Relaxed structures: K3ScF6

In K3ScF6, a fraction x of the F atoms was replaced by H. Every composition used one cell of 10 atoms with 6 of these sites, and the atoms and the lattice relaxed.

K3ScF6 (C2/m), unstable to distortion according to a learned potential, relaxed in HSE06:
{"group": "C2/m", "cell": {"a": 10.759, "b": 6.294, "c": 6.331, "beta": 123.91}, "sites": [["F", "4i", 0.2099, 0.5, 0.8199], ["F", "8j", 0.0627, 0.2747, 0.3499], ["K", "2a", 0, 0, 0], ["K", "4i", 0.2449, 0, 0.7244], ["Sc", "2d", 0, 0.5, 0.5]]}

K3ScF6 (C2/m), unstable to distortion according to a learned potential, relaxed in PBEsol:
{"group": "C2/m", "cell": {"a": 10.63, "b": 6.224, "c": 6.281, "beta": 123.8}, "sites": [["F", "4i", 0.2111, 0.5, 0.822], ["F", "8j", 0.0639, 0.2729, 0.3499], ["K", "2a", 0, 0, 0], ["K", "4i", 0.2447, 0, 0.7242], ["Sc", "2d", 0, 0.5, 0.5]]}

K3ScF6 (C2/m), unstable to distortion according to a learned potential, relaxed in r2SCAN:
{"group": "C2/m", "cell": {"a": 10.618, "b": 6.197, "c": 6.323, "beta": 123.75}, "sites": [["F", "4i", 0.2118, 0.5, 0.82], ["F", "8j", 0.0634, 0.2717, 0.3495], ["K", "2a", 0, 0, 0], ["K", "4i", 0.2441, 0, 0.7268], ["Sc", "2d", 0, 0.5, 0.5]]}

K3ScF6 (C2/m), unstable to distortion according to a learned potential, relaxed in r2SCAN+rVV10:
{"group": "C2/m", "cell": {"a": 10.526, "b": 6.131, "c": 6.307, "beta": 123.67}, "sites": [["F", "4i", 0.2126, 0.5, 0.8207], ["F", "8j", 0.0639, 0.2699, 0.3495], ["K", "2a", 0, 0, 0], ["K", "4i", 0.2439, 0, 0.7287], ["Sc", "2d", 0, 0.5, 0.5]]}

K3ScH2F4 (C2/m), relaxed in PBEsol:
{"group": "C2/m", "cell": {"a": 10.714, "b": 6.19, "c": 6.28, "beta": 122.65}, "sites": [["F", "8j", 0.0636, 0.2731, 0.3508], ["H", "4i", 0.2086, 0.5, 0.8152], ["K", "2a", 0, 0, 0], ["K", "4i", 0.2434, 0, 0.7174], ["Sc", "2d", 0, 0.5, 0.5]]}

K3ScH2F4 (C2/m), relaxed in r2SCAN:
{"group": "C2/m", "cell": {"a": 10.709, "b": 6.202, "c": 6.32, "beta": 122.65}, "sites": [["F", "8j", 0.0631, 0.2724, 0.35], ["H", "4i", 0.2078, 0.5, 0.8118], ["K", "2a", 0, 0, 0], ["K", "4i", 0.2425, 0, 0.7165], ["Sc", "2d", 0, 0.5, 0.5]]}

K3ScH2F4 (C2/m), relaxed in r2SCAN+rVV10:
{"group": "C2/m", "cell": {"a": 10.607, "b": 6.157, "c": 6.3, "beta": 122.81}, "sites": [["F", "8j", 0.0632, 0.2712, 0.3495], ["H", "4i", 0.2094, 0.5, 0.8135], ["K", "2a", 0, 0, 0], ["K", "4i", 0.2426, 0, 0.7191], ["Sc", "2d", 0, 0.5, 0.5]]}

K3ScH4F2 (P-1), relaxed in PBEsol:
{"group": "P-1", "cell": {"a": 6.126, "b": 6.206, "c": 6.314, "alpha": 91.22, "beta": 118.24, "gamma": 118.69}, "sites": [["F", "2i", 0.1338, 0.3514, 0.3436], ["H", "2i", 0.0975, 0.7849, 0.3478], ["H", "2i", 0.42, 0.7167, 0.8095], ["K", "1a", 0, 0, 0], ["K", "2i", 0.4852, 0.2531, 0.7245], ["Sc", "1g", 0, 0.5, 0.5]]}

K3ScH4F2 (P-1), relaxed in r2SCAN:
{"group": "P-1", "cell": {"a": 6.156, "b": 6.242, "c": 6.353, "alpha": 91.35, "beta": 118.3, "gamma": 118.63}, "sites": [["F", "2i", 0.135, 0.3516, 0.3439], ["H", "2i", 0.0897, 0.7797, 0.3445], ["H", "2i", 0.4188, 0.7193, 0.806], ["K", "1a", 0, 0, 0], ["K", "2i", 0.4859, 0.2552, 0.7246], ["Sc", "1g", 0, 0.5, 0.5]]}

K3ScH4F2 (P-1), relaxed in r2SCAN+rVV10:
{"group": "P-1", "cell": {"a": 6.11, "b": 6.195, "c": 6.326, "alpha": 91.41, "beta": 118.45, "gamma": 118.57}, "sites": [["F", "2i", 0.1381, 0.3529, 0.3446], ["H", "2i", 0.0837, 0.7786, 0.3409], ["H", "2i", 0.4219, 0.7265, 0.8068], ["K", "1a", 0, 0, 0], ["K", "2i", 0.4864, 0.2534, 0.7269], ["Sc", "1g", 0, 0.5, 0.5]]}

K3ScH5F (P1), relaxed in PBEsol:
10
Lattice="5.4508 -3.1764 0.0246 5.3912 3.0743 0.0023 -3.6287 0.0154 5.1711" pbc="T T T"
H 2.408 -0.168 1.04
K 7.296 0.119 1.389
F 4.893 1.275 1.738
H 4.452 -1.639 1.825
Sc 3.651 0.004 2.581
H 2.498 1.433 3.36
H 2.38 -1.242 3.515
K 0.023 0.052 3.774
H 4.819 -0.277 4.174
K 1.86 -3.106 5.192

K3ScH5F (P1), relaxed in r2SCAN:
10
Lattice="5.471 -3.1959 0.0268 5.4012 3.0763 0.0248 -3.627 0.0385 5.2326" pbc="T T T"
H 2.41 -0.08 1.073
K 7.257 0.051 1.423
H 4.584 -1.572 1.83
F 4.898 1.302 1.8
Sc 3.656 -0.008 2.627
H 2.415 -1.306 3.519
H 2.545 1.423 3.463
K 0.002 0.01 3.811
H 4.823 -0.208 4.237
K 1.858 -3.134 5.256

K3ScH5F (P1), relaxed in r2SCAN+rVV10:
10
Lattice="5.4323 -3.1724 0.0143 5.3662 3.059 0.0153 -3.6128 0.0387 5.2071" pbc="T T T"
H 2.381 -0.06 1.055
K 7.199 0.038 1.391
H 4.56 -1.552 1.792
F 4.863 1.312 1.784
Sc 3.626 -0.003 2.604
H 2.392 -1.308 3.485
H 2.518 1.415 3.455
K -0.007 0.016 3.797
H 4.791 -0.218 4.208
K 1.833 -3.108 5.216

K3ScH6 (C2/m), relaxed in PBEsol:
{"group": "C2/m", "cell": {"a": 10.8, "b": 6.238, "c": 6.333, "beta": 124.37}, "sites": [["H", "4i", 0.2123, 0.5, 0.8017], ["H", "8j", 0.0518, 0.2766, 0.3397], ["K", "2a", 0, 0, 0], ["K", "4i", 0.2449, 0, 0.7334], ["Sc", "2d", 0, 0.5, 0.5]]}

K3ScH6 (C2/m), relaxed in r2SCAN:
{"group": "C2/m", "cell": {"a": 10.891, "b": 6.289, "c": 6.387, "beta": 124.54}, "sites": [["H", "4i", 0.2121, 0.5, 0.7983], ["H", "8j", 0.0492, 0.2778, 0.3376], ["K", "2a", 0, 0, 0], ["K", "4i", 0.2451, 0, 0.735], ["Sc", "2d", 0, 0.5, 0.5]]}

K3ScH6 (C2/m), relaxed in r2SCAN+rVV10:
{"group": "C2/m", "cell": {"a": 10.825, "b": 6.247, "c": 6.358, "beta": 124.65}, "sites": [["H", "4i", 0.2133, 0.5, 0.7993], ["H", "8j", 0.0489, 0.2769, 0.3364], ["K", "2a", 0, 0, 0], ["K", "4i", 0.2455, 0, 0.7365], ["Sc", "2d", 0, 0.5, 0.5]]}
